Relaxed structures: C14H14N4O6

Hydrostatic pressure was applied to C14H14N4O6. The atoms and the lattice relaxed at each pressure.

C14H14N4O6 (P-1), at 1.5 GPa, relaxed in HSE06+D3(BJ):
{"group": "P-1", "cell": {"a": 3.548, "b": 7.335, "c": 12.224, "alpha": 86.47, "beta": 88.65, "gamma": 82.27}, "sites": [["C", "2i", 0.0048, 0.6342, 0.7778], ["C", "2i", 0.0661, 0.4231, 0.6421], ["C", "2i", 0.0754, 0.7076, 0.2891], ["C", "2i", 0.1301, 0.4917, 0.1484], ["C", "2i", 0.1711, 0.6653, 0.1822], ["C", "2i", 0.3041, 0.8046, 0.1006], ["C", "2i", 0.4546, 0.9296, 0.547], ["H", "2i", 0.0426, 0.7714, 0.7981], ["H", "2i", 0.1057, 0.8384, 0.3214], ["H", "2i", 0.1631, 0.3948, 0.5599], ["H", "2i", 0.2048, 0.6866, 0.6143], ["H", "2i", 0.2073, 0.4537, 0.0663], ["H", "2i", 0.4329, 0.9684, 0.2215], ["H", "2i", 0.4914, 0.9491, 0.9133], ["N", "2i", 0.0994, 0.5887, 0.6761], ["N", "2i", 0.4126, 0.9532, 0.1398], ["O", "2i", 0.3037, 0.7764, 0.0022], ["O", "2i", 0.3237, 0.7891, 0.5178], ["O", "2i", 0.486, 0.0385, 0.3573]]}

C14H14N4O6 (P-1), at 3 GPa, relaxed in HSE06+D3(BJ):
{"group": "P-1", "cell": {"a": 3.439, "b": 7.258, "c": 12.149, "alpha": 86.72, "beta": 89.0, "gamma": 81.17}, "sites": [["C", "2i", 0.0057, 0.6369, 0.7794], ["C", "2i", 0.0594, 0.4243, 0.6418], ["C", "2i", 0.0804, 0.7072, 0.2891], ["C", "2i", 0.1274, 0.49, 0.1465], ["C", "2i", 0.1707, 0.6646, 0.1811], ["C", "2i", 0.2999, 0.8052, 0.0993], ["C", "2i", 0.453, 0.9291, 0.5466], ["H", "2i", 0.0468, 0.7747, 0.8002], ["H", "2i", 0.1129, 0.8389, 0.3219], ["H", "2i", 0.1547, 0.3956, 0.5588], ["H", "2i", 0.1994, 0.6882, 0.6146], ["H", "2i", 0.2023, 0.4514, 0.0636], ["H", "2i", 0.4337, 0.9695, 0.2212], ["H", "2i", 0.4934, 0.9466, 0.9141], ["N", "2i", 0.0951, 0.5909, 0.6766], ["N", "2i", 0.4098, 0.9549, 0.139], ["O", "2i", 0.2957, 0.7769, 0.0002], ["O", "2i", 0.3194, 0.7885, 0.516], ["O", "2i", 0.4878, 0.0401, 0.3566]]}

C14H14N4O6 (P-1), at 4.5 GPa, relaxed in r2SCAN+D3(BJ):
{"group": "P-1", "cell": {"a": 3.319, "b": 7.205, "c": 12.118, "alpha": 86.98, "beta": 89.27, "gamma": 80.0}, "sites": [["C", "2i", 0.0041, 0.6408, 0.7807], ["C", "2i", 0.0516, 0.4266, 0.6413], ["C", "2i", 0.0848, 0.7062, 0.2891], ["C", "2i", 0.1253, 0.4875, 0.1448], ["C", "2i", 0.1698, 0.6633, 0.1801], ["C", "2i", 0.2916, 0.8055, 0.0981], ["C", "2i", 0.4487, 0.9288, 0.5458], ["H", "2i", 0.0485, 0.7791, 0.8016], ["H", "2i", 0.1175, 0.8388, 0.322], ["H", "2i", 0.1452, 0.3983, 0.5576], ["H", "2i", 0.1891, 0.6919, 0.6143], ["H", "2i", 0.1977, 0.4488, 0.0614], ["H", "2i", 0.4379, 0.9692, 0.2204], ["H", "2i", 0.4964, 0.9449, 0.9152], ["N", "2i", 0.0881, 0.5946, 0.6767], ["N", "2i", 0.4065, 0.956, 0.1379], ["O", "2i", 0.2773, 0.7784, 0.9981], ["O", "2i", 0.3072, 0.7894, 0.5131], ["O", "2i", 0.4919, 0.0432, 0.3559]]}

C14H14N4O6 (P-1), at 4.5 GPa, relaxed in rVV10:
{"group": "P-1", "cell": {"a": 3.352, "b": 7.255, "c": 12.175, "alpha": 87.28, "beta": 89.02, "gamma": 79.59}, "sites": [["C", "2i", 0.0031, 0.6395, 0.782], ["C", "2i", 0.0486, 0.4255, 0.6411], ["C", "2i", 0.0866, 0.7067, 0.2892], ["C", "2i", 0.1262, 0.4885, 0.1438], ["C", "2i", 0.1703, 0.6642, 0.1797], ["C", "2i", 0.292, 0.8058, 0.0981], ["C", "2i", 0.4506, 0.9285, 0.5456], ["H", "2i", 0.0475, 0.7774, 0.8038], ["H", "2i", 0.1197, 0.8389, 0.3227], ["H", "2i", 0.1414, 0.3971, 0.5571], ["H", "2i", 0.1888, 0.6898, 0.616], ["H", "2i", 0.1985, 0.4495, 0.0601], ["H", "2i", 0.4351, 0.9709, 0.2211], ["H", "2i", 0.4968, 0.9445, 0.915], ["N", "2i", 0.0863, 0.5934, 0.6774], ["N", "2i", 0.4048, 0.9568, 0.1382], ["O", "2i", 0.2808, 0.7783, 0.9973], ["O", "2i", 0.3144, 0.7875, 0.5126], ["O", "2i", 0.493, 0.0431, 0.3553]]}

C14H14N4O6 (P-1), at 4.5 GPa, relaxed in HSE06+D3(BJ):
{"group": "P-1", "cell": {"a": 3.357, "b": 7.207, "c": 12.084, "alpha": 86.94, "beta": 89.18, "gamma": 80.47}, "sites": [["C", "2i", 0.0052, 0.6389, 0.7805], ["C", "2i", 0.0551, 0.4254, 0.6415], ["C", "2i", 0.084, 0.7068, 0.2891], ["C", "2i", 0.1268, 0.4887, 0.1451], ["C", "2i", 0.1712, 0.664, 0.1804], ["C", "2i", 0.2973, 0.8056, 0.0985], ["C", "2i", 0.4517, 0.9289, 0.5463], ["H", "2i", 0.0479, 0.7772, 0.8018], ["H", "2i", 0.1175, 0.8391, 0.3223], ["H", "2i", 0.1498, 0.3967, 0.5579], ["H", "2i", 0.195, 0.6897, 0.6148], ["H", "2i", 0.2008, 0.4499, 0.0617], ["H", "2i", 0.4355, 0.97, 0.2211], ["H", "2i", 0.494, 0.9449, 0.9146], ["N", "2i", 0.0917, 0.5927, 0.677], ["N", "2i", 0.4088, 0.956, 0.1385], ["O", "2i", 0.2893, 0.7774, 0.9988], ["O", "2i", 0.3154, 0.7884, 0.5148], ["O", "2i", 0.4888, 0.0411, 0.3561]]}
